Relaxed structures: HfSiO4

In HfSiO4, a fraction x of the Si atoms was replaced by Ge. Every composition used one cell of 12 atoms with 2 of these sites, and the atoms and the lattice relaxed.

HfGeO4 (I41/amd), relaxed in r2SCAN (VASP):
{"group": "I4_1/amd", "origin": 2, "cell": {"a": 6.647, "c": 6.258}, "sites": [["Ge", "4a", 0, 0.25, 0.875], ["Hf", "4b", 0, 0.25, 0.375], ["O", "16h", 0, 0.0618, 0.6806]]}
